Relaxed structures: ZnHfF6

In ZnHfF6, one Zn atom in 4 was replaced by Al or Cr. All runs used one cell of 32 atoms, in which the atoms and the lattice relaxed.

Al substituting for Zn in ZnHfF6 (Fm-3m), 1 in 4, spin-polarized, relaxed in PBE (GPAW):
32
Lattice="7.945 -0.0368 -0.0769 -0.0368 7.9389 0.0972 -0.0769 0.0972 7.9432" pbc="T T T"
F 5.91 3.539 0.134
F 0.34 1.96 0.387
F 1.925 7.543 0.416
F 4.375 0.031 1.962
F 0.055 4.413 2.045
F 7.519 7.572 1.976
F 3.844 4.007 2.114
F 1.976 0.117 3.515
F 7.739 2.022 3.492
Hf 3.934 0.03 3.926
F 5.771 4.08 3.904
Zn -0.038 0.048 3.964
F 3.996 2.14 3.963
F 2.06 3.918 4.044
Hf -0.057 4.018 4.013
Al 3.916 3.999 3.974
F 3.835 5.858 3.986
F 5.856 7.882 4.434
F 0.093 5.976 4.457
F 3.987 3.992 5.835
F 7.776 3.586 5.904
F 0.312 0.426 5.972
F 3.457 7.968 5.986
F 5.906 0.456 7.533
F 7.491 6.039 7.562
F 1.922 4.46 7.815
Hf -0.077 0.097 7.936
Zn 3.896 0.079 7.897
F 3.453 2.08 7.93
Hf 3.877 4.048 7.946
Zn -0.095 4.066 7.984
F 4.302 6.016 7.962

Cr substituting for Zn in ZnHfF6 (Fm-3m), 1 in 4, spin-polarized, relaxed in PBE (GPAW):
{"group": "Pm-3m", "cell": {"a": 8.161}, "sites": [["Cr", "1b", 0.5, 0.5, 0.5], ["F", "6e", 0, 0, 0.2478], ["F", "6f", 0.2462, 0.5, 0.5], ["F", "12h", 0, 0.252, 0.5], ["Hf", "1a", 0, 0, 0], ["Hf", "3c", 0, 0.5, 0.5], ["Zn", "3d", 0, 0, 0.5]]}
